LuYGa2O6 (Imm2)

This crystal was modelled from LaYAl2O6 (Imm2; itself made from LaAlO3 by substitution) by replacing La by Lu, then replacing Al by Ga.

We optimised the atoms and lattice with plane-wave r2SCAN, keeping the symmetry. We then ran the hybrid B3LYP+D3(BJ)-ATM on the result. For comparison we relaxed it with PBEsol and the machine-learned potential MACE-MPA-0.

Computing times, on virtual CPUs of a shared Intel Xeon (Granite Rapids) server
Method | k-points | One run
r2SCAN | 7×7×7 | 1.8 min on 2 CPUs
PBEsol | 7×7×7 | 2.2 min on 1 CPU
B3LYP+D3(BJ)-ATM | 4×4×4 | 83 s on 4 CPUs
MACE-MPA-0 | n/a | under 1 s on 1 CPU
One run is the wall time to compute the 10-atom cell from scratch, at fixed geometry with those k-points, plus any analysis of its bands, orbitals and charges, which differs between methods.

The crystal is orthorhombic (Imm2). Its primitive cell in fractional coordinates:
a, b, c = 5.387, 5.387, 5.387 Å; α, β, γ = 120.75°, 88.63°, 120.83°
O 0.5609 0.4923 0.5614
O 0.5609 0.9995 0.0686
O 0.9309 0.4923 0.9314
O 0.9309 0.9995 0.4386
O 0.1182 0.6182 0.5
O 0.3909 0.3909 0
Ga 0.2506 0.5002 0.7503
Ga 0.7499 0.5002 0.2497
Y 0.9789 0.9789 0
Lu 0.5279 0.0279 0.5

Y has 5 O at 2.19 to 2.32 Å; Lu has 5 O at 2.18 to 2.26 Å; Ga has 6 O at 1.94 to 2.03 Å.

Property | r2SCAN | B3LYP+D3(BJ)-ATM | PBEsol | MACE-MPA-0
Band gap (eV) | 4.58 | 5.90 | 3.72 | n/a
Formation energy (eV/atom) | −2.925 | n/a | −2.726 | −2.813
Volume per atom (Å³) | 10.92 | n/a | 10.90 | 11.31
Harmonic-mean electron mass (m_e) | 0.428 | n/a | 0.411 | n/a
Mean electronic permittivity | 4.22 | n/a | 4.63 | n/a
Highest TO phonon at Γ (cm⁻¹) | 725 | n/a | 700 | 672

In r2SCAN the valence edge is mainly O p; the conduction edge is mainly Ga s and O s.

At 0 K, r2SCAN finds it unstable, with imaginary vibration at the zone centre (down to 71i cm⁻¹).